Relaxed structures: InSn

In InSn, every Sn atom was replaced by Al or Zn. Each began in the structure of InSn, and the atoms and the lattice relaxed within its symmetry.

InSn (P-1), relaxed in PBEsol (our DFT code):
{"group": "P-1", "cell": {"a": 3.261, "b": 3.36, "c": 5.684, "alpha": 78.25, "beta": 73.86, "gamma": 61.11}, "sites": [["In", "1d", 0.5, 0, 0], ["Sn", "1g", 0, 0.5, 0.5]]}

InSn (P-1), relaxed in LDA (VASP):
{"group": "P-1", "cell": {"a": 3.225, "b": 3.331, "c": 5.641, "alpha": 78.46, "beta": 73.73, "gamma": 61.17}, "sites": [["In", "1d", 0.5, 0, 0], ["Sn", "1g", 0, 0.5, 0.5]]}

InSn (P-1), relaxed in mBEEF (VASP):
{"group": "P-1", "cell": {"a": 3.265, "b": 3.355, "c": 5.718, "alpha": 78.6, "beta": 74.54, "gamma": 61.23}, "sites": [["In", "1d", 0.5, 0, 0], ["Sn", "1g", 0, 0.5, 0.5]]}

InSn (P-1), relaxed in HSE06 (our DFT code):
{"group": "P-1", "cell": {"a": 3.235, "b": 3.496, "c": 5.54, "alpha": 78.02, "beta": 75.32, "gamma": 63.63}, "sites": [["In", "1d", 0.5, 0, 0], ["Sn", "1g", 0, 0.5, 0.5]]}

InSn (P-1), relaxed in HISS+SOC (our DFT code):
{"group": "P-1", "cell": {"a": 3.219, "b": 3.491, "c": 5.492, "alpha": 78.48, "beta": 75.27, "gamma": 63.95}, "sites": [["In", "1d", 0.5, 0, 0], ["Sn", "1g", 0, 0.5, 0.5]]}

InSn (P-1), relaxed in WC (SIESTA):
{"group": "P-1", "cell": {"a": 3.282, "b": 3.385, "c": 5.722, "alpha": 78.9, "beta": 74.15, "gamma": 61.36}, "sites": [["In", "1g", 0, 0.5, 0.5], ["Sn", "1d", 0.5, 0, 0]]}

InAl (C2/m), unstable to distortion according to a learned potential, relaxed in PBEsol (our DFT code):
{"group": "C2/m", "cell": {"a": 5.225, "b": 3.203, "c": 5.27, "beta": 105.97}, "sites": [["Al", "2a", 0, 0, 0], ["In", "2d", 0, 0.5, 0.5]]}

InAl (C2/m), unstable to distortion according to a learned potential, relaxed in WC (SIESTA):
{"group": "C2/m", "cell": {"a": 5.25, "b": 3.225, "c": 5.287, "beta": 105.96}, "sites": [["Al", "2d", 0, 0.5, 0.5], ["In", "2a", 0, 0, 0]]}

InZn (C2/m), unstable to distortion according to a learned potential, relaxed in LDA (VASP):
{"group": "C2/m", "cell": {"a": 5.703, "b": 3.311, "c": 4.508, "beta": 114.68}, "sites": [["In", "2a", 0, 0, 0], ["Zn", "2d", 0, 0.5, 0.5]]}

InZn (C2/m), unstable to distortion according to a learned potential, relaxed in mBEEF (VASP):
{"group": "C2/m", "cell": {"a": 5.739, "b": 3.358, "c": 4.644, "beta": 114.38}, "sites": [["In", "2d", 0, 0.5, 0.5], ["Zn", "2a", 0, 0, 0]]}

InZn (started in C2/m), unstable to distortion according to a learned potential, relaxed in HSE06 (our DFT code):
{"group": "P-1", "cell": {"a": 3.313, "b": 3.417, "c": 4.684, "alpha": 69.13, "beta": 89.97, "gamma": 61.03}, "sites": [["In", "1f", 0.5, 0, 0.5], ["Zn", "1a", 0, 0, 0]]}

InZn (C2/m), unstable to distortion according to a learned potential, relaxed in WC (SIESTA):
{"group": "C2/m", "cell": {"a": 5.738, "b": 3.31, "c": 4.633, "beta": 114.11}, "sites": [["In", "2a", 0, 0, 0], ["Zn", "2d", 0, 0.5, 0.5]]}

InAl (P-1), held on the lattice of InSn, relaxed in PBEsol (our DFT code):
{"group": "P-1", "cell": {"a": 3.261, "b": 3.358, "c": 5.687, "alpha": 78.32, "beta": 73.88, "gamma": 61.12}, "sites": [["Al", "1g", 0, 0.5, 0.5], ["In", "1d", 0.5, 0, 0]]}

InAl (P-1), held on the lattice of InSn, relaxed in HSE06 (our DFT code):
{"group": "P-1", "cell": {"a": 3.235, "b": 3.491, "c": 5.551, "alpha": 77.93, "beta": 75.32, "gamma": 63.62}, "sites": [["Al", "1g", 0, 0.5, 0.5], ["In", "1d", 0.5, 0, 0]]}

InAl (P-1), held on the lattice of InSn, relaxed in HISS+SOC (our DFT code):
{"group": "P-1", "cell": {"a": 3.219, "b": 3.486, "c": 5.501, "alpha": 78.41, "beta": 75.27, "gamma": 63.93}, "sites": [["Al", "1g", 0, 0.5, 0.5], ["In", "1d", 0.5, 0, 0]]}

InAl (P-1), held on the lattice of InSn, relaxed in WC (SIESTA):
{"group": "P-1", "cell": {"a": 3.282, "b": 3.387, "c": 5.723, "alpha": 78.86, "beta": 74.07, "gamma": 61.31}, "sites": [["Al", "1d", 0.5, 0, 0], ["In", "1g", 0, 0.5, 0.5]]}
